Relaxed structures: V3Te2

One point defect at a time was put into V3Te2: V vacancy (9-fold site); Te vacancy. The perfect cell has 25 atoms. Its lattice was held, and the atoms relaxed.

A neutral V vacancy (9-fold site) in V3Te2 (I4/mmm), 25-atom cell, relaxed in r2SCAN+D3(BJ):
{"group": "I4", "cell": {"a": 7.313, "c": 17.684}, "sites": [["Te", "2a", 0, 0, 0.6403], ["Te", "2a", 0, 0, 0.9574], ["Te", "8c", 0.0976, 0.6955, 0.1453], ["Te", "8c", 0.0993, 0.6988, 0.457], ["V", "2a", 0, 0, 0.3734], ["V", "2a", 0, 0, 0.7996], ["V", "8c", 0.0953, 0.7071, 0.2995], ["V", "8c", 0.1005, 0.7029, 0.7269], ["V", "8c", 0.1029, 0.7, 0.8714]]}

A neutral V vacancy (9-fold site) in V3Te2 (I4/mmm), 25-atom cell, relaxed in rVV10:
{"group": "I4", "cell": {"a": 7.431, "c": 18.09}, "sites": [["Te", "2a", 0, 0, 0.641], ["Te", "2a", 0, 0, 0.9568], ["Te", "8c", 0.0976, 0.6965, 0.1461], ["Te", "8c", 0.099, 0.6991, 0.4564], ["V", "2a", 0, 0, 0.3713], ["V", "2a", 0, 0, 0.7998], ["V", "8c", 0.0968, 0.7056, 0.2996], ["V", "8c", 0.0995, 0.703, 0.7281], ["V", "8c", 0.1026, 0.6999, 0.8704]]}

A neutral Te vacancy in V3Te2 (I4/mmm), 25-atom cell, relaxed in r2SCAN+D3(BJ):
{"group": "I4", "cell": {"a": 7.313, "c": 17.684}, "sites": [["Te", "2a", 0, 0, 0.6438], ["Te", "8c", 0.1021, 0.7, 0.1422], ["Te", "8c", 0.1328, 0.6918, 0.458], ["V", "2a", 0, 0, 0.2256], ["V", "2a", 0, 0, 0.3836], ["V", "2a", 0, 0, 0.8019], ["V", "8c", 0.0971, 0.6955, 0.8685], ["V", "8c", 0.0975, 0.7082, 0.3004], ["V", "8c", 0.1011, 0.6976, 0.728]]}

A neutral Te vacancy in V3Te2 (I4/mmm), 25-atom cell, relaxed in rVV10:
{"group": "I4", "cell": {"a": 7.431, "c": 18.09}, "sites": [["Te", "2a", 0, 0, 0.6437], ["Te", "8c", 0.1021, 0.7003, 0.1428], ["Te", "8c", 0.1335, 0.692, 0.4576], ["V", "2a", 0, 0, 0.2282], ["V", "2a", 0, 0, 0.3803], ["V", "2a", 0, 0, 0.8016], ["V", "8c", 0.0968, 0.6957, 0.8682], ["V", "8c", 0.0982, 0.7058, 0.3004], ["V", "8c", 0.1002, 0.6976, 0.7284]]}
